Relaxed structures: AlB3N4

In AlB3N4, every N atom was replaced by P, As or Sb. Each began in the structure of AlB3N4, and the atoms and the lattice relaxed within its symmetry.

AlB3P4 (C2/m), relaxed in r2SCAN+D3(BJ) (VASP):
{"group": "C2/m", "cell": {"a": 29.037, "b": 3.186, "c": 5.709, "beta": 99.07}, "sites": [["Al", "4i", 0.2266, 0.5, 0.7227], ["B", "4i", 0.0628, 0, 0.052], ["B", "4i", 0.0629, 0.5, 0.5518], ["B", "4i", 0.1949, 0, 0.147], ["P", "4i", 0.0633, 0.5, 0.8836], ["P", "4i", 0.0633, 0, 0.3832], ["P", "4i", 0.1736, 0, 0.8214], ["P", "4i", 0.1985, 0.5, 0.3212]]}

AlB3P4 (C2/m), relaxed in PBE+D3(BJ) (VASP):
{"group": "C2/m", "cell": {"a": 27.772, "b": 3.179, "c": 5.693, "beta": 98.92}, "sites": [["Al", "4i", 0.2274, 0.5, 0.7272], ["B", "4i", 0.061, 0, 0.0452], ["B", "4i", 0.0611, 0.5, 0.5448], ["B", "4i", 0.1918, 0, 0.1487], ["P", "4i", 0.0624, 0.5, 0.877], ["P", "4i", 0.0625, 0, 0.3768], ["P", "4i", 0.17, 0, 0.8209], ["P", "4i", 0.1946, 0.5, 0.3256]]}

AlB3As4 (C2/m), relaxed in r2SCAN+D3(BJ) (VASP):
{"group": "C2/m", "cell": {"a": 24.286, "b": 3.483, "c": 6.117, "beta": 104.56}, "sites": [["Al", "4i", 0.2151, 0.5, 0.2112], ["As", "4i", 0.0517, 0, 0.551], ["As", "4i", 0.052, 0.5, 0.052], ["As", "4i", 0.1668, 0, 0.9789], ["As", "4i", 0.1681, 0.5, 0.513], ["B", "4i", 0.0786, 0, 0.9106], ["B", "4i", 0.0787, 0.5, 0.411], ["B", "4i", 0.1948, 0, 0.6948]]}

AlB3As4 (C2/m), relaxed in PBE+D3(BJ) (VASP):
{"group": "C2/m", "cell": {"a": 24.383, "b": 3.472, "c": 6.125, "beta": 104.51}, "sites": [["Al", "4i", 0.2164, 0.5, 0.213], ["As", "4i", 0.0521, 0, 0.5512], ["As", "4i", 0.0523, 0.5, 0.0522], ["As", "4i", 0.1666, 0, 0.9786], ["As", "4i", 0.1679, 0.5, 0.5112], ["B", "4i", 0.0785, 0, 0.9102], ["B", "4i", 0.0787, 0.5, 0.4101], ["B", "4i", 0.1941, 0, 0.6939]]}

AlB3Sb4 (C2/m), relaxed in r2SCAN+D3(BJ) (VASP):
{"group": "C2/m", "cell": {"a": 26.236, "b": 3.664, "c": 6.661, "beta": 91.94}, "sites": [["Al", "4i", 0.2219, 0.5, 0.2499], ["B", "4i", 0.0818, 0, 0.051], ["B", "4i", 0.082, 0.5, 0.5545], ["B", "4i", 0.1988, 0, 0.7412], ["Sb", "4i", 0.0507, 0, 0.7194], ["Sb", "4i", 0.0524, 0.5, 0.2229], ["Sb", "4i", 0.1676, 0, 0.0464], ["Sb", "4i", 0.1692, 0.5, 0.578]]}

AlB3Sb4 (C2/m), relaxed in PBE+D3(BJ) (VASP):
{"group": "C2/m", "cell": {"a": 26.209, "b": 3.656, "c": 6.642, "beta": 92.24}, "sites": [["Al", "4i", 0.2228, 0.5, 0.2501], ["B", "4i", 0.0812, 0, 0.0475], ["B", "4i", 0.0816, 0.5, 0.5504], ["B", "4i", 0.1979, 0, 0.7408], ["Sb", "4i", 0.0503, 0, 0.715], ["Sb", "4i", 0.0518, 0.5, 0.2187], ["Sb", "4i", 0.167, 0, 0.0465], ["Sb", "4i", 0.1687, 0.5, 0.5755]]}
